Relaxed structures: Ba2MnTeO6

Biaxial strain was applied to Ba2MnTeO6 in the (001) plane. Positive strain is tensile. The atoms and the rest of the lattice relaxed, so that the only stress is the imposed one.

Ba2MnTeO6 (Fm-3m), spin-polarized, not the ground state, relaxed in PBE0:
{"group": "Fm-3m", "cell": {"a": 8.218}, "sites": [["Ba", "8c", 0.25, 0.25, 0.25], ["Mn", "4a", 0, 0, 0], ["O", "24e", 0, 0, 0.2653], ["Te", "4b", 0, 0, 0.5]]}

Ba2MnTeO6 (Fm-3m), -1.5% biaxial strain in the (001) plane, spin-polarized, not the ground state, relaxed in HSE06:
{"group": "I4/mmm", "cell": {"a": 5.725, "c": 8.348}, "sites": [["Ba", "4d", 0, 0.5, 0.25], ["Mn", "2a", 0, 0, 0], ["O", "4e", 0, 0, 0.2686], ["O", "8h", 0.2371, 0.2371, 0.5], ["Te", "2b", 0, 0, 0.5]]}

Ba2MnTeO6 (Fm-3m), -1.5% biaxial strain in the (001) plane, spin-polarized, not the ground state, relaxed in PBEsol:
{"group": "I4/mmm", "cell": {"a": 5.687, "c": 8.313}, "sites": [["Ba", "4d", 0, 0.5, 0.25], ["Mn", "2a", 0, 0, 0], ["O", "4e", 0, 0, 0.2631], ["O", "8h", 0.2438, 0.2438, 0.5], ["Te", "2b", 0, 0, 0.5]]}

Ba2MnTeO6 (Fm-3m), -1.5% biaxial strain in the (001) plane, spin-polarized, not the ground state, relaxed in r2SCAN:
{"group": "I4/mmm", "cell": {"a": 5.728, "c": 8.353}, "sites": [["Ba", "4d", 0, 0.5, 0.25], ["Mn", "2a", 0, 0, 0], ["O", "4e", 0, 0, 0.2669], ["O", "8h", 0.2389, 0.2389, 0.5], ["Te", "2b", 0, 0, 0.5]]}

Ba2MnTeO6 (Fm-3m), -1.5% biaxial strain in the (001) plane, spin-polarized, not the ground state, relaxed in PBE0:
{"group": "I4/mmm", "cell": {"a": 5.724, "c": 8.346}, "sites": [["Ba", "4d", 0, 0.5, 0.25], ["Mn", "2a", 0, 0, 0], ["O", "4e", 0, 0, 0.2687], ["O", "8h", 0.2371, 0.2371, 0.5], ["Te", "2b", 0, 0, 0.5]]}

Ba2MnTeO6 (Fm-3m), -0.75% biaxial strain in the (001) plane, spin-polarized, not the ground state, relaxed in HSE06:
{"group": "I4/mmm", "cell": {"a": 5.768, "c": 8.282}, "sites": [["Ba", "4d", 0, 0.5, 0.25], ["Mn", "2a", 0, 0, 0], ["O", "4e", 0, 0, 0.267], ["O", "8h", 0.2359, 0.2359, 0.5], ["Te", "2b", 0, 0, 0.5]]}

Ba2MnTeO6 (Fm-3m), -0.75% biaxial strain in the (001) plane, spin-polarized, not the ground state, relaxed in PBEsol:
{"group": "I4/mmm", "cell": {"a": 5.731, "c": 8.235}, "sites": [["Ba", "4d", 0, 0.5, 0.25], ["Mn", "2a", 0, 0, 0], ["O", "4e", 0, 0, 0.2609], ["O", "8h", 0.2425, 0.2425, 0.5], ["Te", "2b", 0, 0, 0.5]]}

Ba2MnTeO6 (Fm-3m), -0.75% biaxial strain in the (001) plane, spin-polarized, not the ground state, relaxed in r2SCAN:
{"group": "I4/mmm", "cell": {"a": 5.771, "c": 8.286}, "sites": [["Ba", "4d", 0, 0.5, 0.25], ["Mn", "2a", 0, 0, 0], ["O", "4e", 0, 0, 0.2652], ["O", "8h", 0.2377, 0.2377, 0.5], ["Te", "2b", 0, 0, 0.5]]}

Ba2MnTeO6 (Fm-3m), -0.75% biaxial strain in the (001) plane, spin-polarized, not the ground state, relaxed in PBE0:
{"group": "I4/mmm", "cell": {"a": 5.768, "c": 8.28}, "sites": [["Ba", "4d", 0, 0.5, 0.25], ["Mn", "2a", 0, 0, 0], ["O", "4e", 0, 0, 0.267], ["O", "8h", 0.2359, 0.2359, 0.5], ["Te", "2b", 0, 0, 0.5]]}

Ba2MnTeO6 (Fm-3m), +0.75% biaxial strain in the (001) plane, spin-polarized, not the ground state, relaxed in HSE06:
{"group": "I4/mmm", "cell": {"a": 5.856, "c": 8.162}, "sites": [["Ba", "4d", 0, 0.5, 0.25], ["Mn", "2a", 0, 0, 0], ["O", "4e", 0, 0, 0.2638], ["O", "8h", 0.2334, 0.2334, 0.5], ["Te", "2b", 0, 0, 0.5]]}

Ba2MnTeO6 (Fm-3m), +0.75% biaxial strain in the (001) plane, spin-polarized, not the ground state, relaxed in PBEsol:
{"group": "I4/mmm", "cell": {"a": 5.817, "c": 8.099}, "sites": [["Ba", "4d", 0, 0.5, 0.25], ["Mn", "2a", 0, 0, 0], ["O", "4e", 0, 0, 0.2568], ["O", "8h", 0.2396, 0.2396, 0.5], ["Te", "2b", 0, 0, 0.5]]}

Ba2MnTeO6 (Fm-3m), +0.75% biaxial strain in the (001) plane, spin-polarized, not the ground state, relaxed in r2SCAN:
{"group": "I4/mmm", "cell": {"a": 5.859, "c": 8.166}, "sites": [["Ba", "4d", 0, 0.5, 0.25], ["Mn", "2a", 0, 0, 0], ["O", "4e", 0, 0, 0.2619], ["O", "8h", 0.2352, 0.2352, 0.5], ["Te", "2b", 0, 0, 0.5]]}

Ba2MnTeO6 (Fm-3m), +0.75% biaxial strain in the (001) plane, spin-polarized, not the ground state, relaxed in PBE0:
{"group": "I4/mmm", "cell": {"a": 5.855, "c": 8.16}, "sites": [["Ba", "4d", 0, 0.5, 0.25], ["Mn", "2a", 0, 0, 0], ["O", "4e", 0, 0, 0.2638], ["O", "8h", 0.2334, 0.2334, 0.5], ["Te", "2b", 0, 0, 0.5]]}

Ba2MnTeO6 (Fm-3m), +1.5% biaxial strain in the (001) plane, spin-polarized, not the ground state, relaxed in HSE06:
{"group": "I4/mmm", "cell": {"a": 5.899, "c": 8.106}, "sites": [["Ba", "4d", 0, 0.5, 0.25], ["Mn", "2a", 0, 0, 0], ["O", "4e", 0, 0, 0.2622], ["O", "8h", 0.2321, 0.2321, 0.5], ["Te", "2b", 0, 0, 0.5]]}

Ba2MnTeO6 (Fm-3m), +1.5% biaxial strain in the (001) plane, spin-polarized, not the ground state, relaxed in PBEsol:
{"group": "I4/mmm", "cell": {"a": 5.86, "c": 8.047}, "sites": [["Ba", "4d", 0, 0.5, 0.25], ["Mn", "2a", 0, 0, 0], ["O", "4e", 0, 0, 0.2554], ["O", "8h", 0.2383, 0.2383, 0.5], ["Te", "2b", 0, 0, 0.5]]}

Ba2MnTeO6 (Fm-3m), +1.5% biaxial strain in the (001) plane, spin-polarized, not the ground state, relaxed in r2SCAN:
{"group": "I4/mmm", "cell": {"a": 5.902, "c": 8.108}, "sites": [["Ba", "4d", 0, 0.5, 0.25], ["Mn", "2a", 0, 0, 0], ["O", "4e", 0, 0, 0.2603], ["O", "8h", 0.2339, 0.2339, 0.5], ["Te", "2b", 0, 0, 0.5]]}

Ba2MnTeO6 (Fm-3m), +1.5% biaxial strain in the (001) plane, spin-polarized, not the ground state, relaxed in PBE0:
{"group": "I4/mmm", "cell": {"a": 5.899, "c": 8.105}, "sites": [["Ba", "4d", 0, 0.5, 0.25], ["Mn", "2a", 0, 0, 0], ["O", "4e", 0, 0, 0.2622], ["O", "8h", 0.2321, 0.2321, 0.5], ["Te", "2b", 0, 0, 0.5]]}

Ba2MnTeO6 (Fm-3m), +1.5% biaxial strain in the (001) plane, other dimensions held, spin-polarized, not the ground state, relaxed in HSE06:
{"group": "I4/mmm", "cell": {"a": 5.899, "c": 8.22}, "sites": [["Ba", "4d", 0, 0.5, 0.25], ["Mn", "2a", 0, 0, 0], ["O", "4e", 0, 0, 0.2645], ["O", "8h", 0.2324, 0.2324, 0.5], ["Te", "2b", 0, 0, 0.5]]}

Ba2MnTeO6 (Fm-3m), +1.5% biaxial strain in the (001) plane, other dimensions held, spin-polarized, not the ground state, relaxed in PBEsol:
{"group": "I4/mmm", "cell": {"a": 5.86, "c": 8.165}, "sites": [["Ba", "4d", 0, 0.5, 0.25], ["Mn", "2a", 0, 0, 0], ["O", "4e", 0, 0, 0.2578], ["O", "8h", 0.2386, 0.2386, 0.5], ["Te", "2b", 0, 0, 0.5]]}

Ba2MnTeO6 (Fm-3m), +1.5% biaxial strain in the (001) plane, other dimensions held, spin-polarized, not the ground state, relaxed in r2SCAN:
{"group": "I4/mmm", "cell": {"a": 5.902, "c": 8.224}, "sites": [["Ba", "4d", 0, 0.5, 0.25], ["Mn", "2a", 0, 0, 0], ["O", "4e", 0, 0, 0.2626], ["O", "8h", 0.2343, 0.2343, 0.5], ["Te", "2b", 0, 0, 0.5]]}

Ba2MnTeO6 (Fm-3m), +1.5% biaxial strain in the (001) plane, other dimensions held, spin-polarized, not the ground state, relaxed in PBE0:
{"group": "I4/mmm", "cell": {"a": 5.899, "c": 8.218}, "sites": [["Ba", "4d", 0, 0.5, 0.25], ["Mn", "2a", 0, 0, 0], ["O", "4e", 0, 0, 0.2645], ["O", "8h", 0.2324, 0.2324, 0.5], ["Te", "2b", 0, 0, 0.5]]}
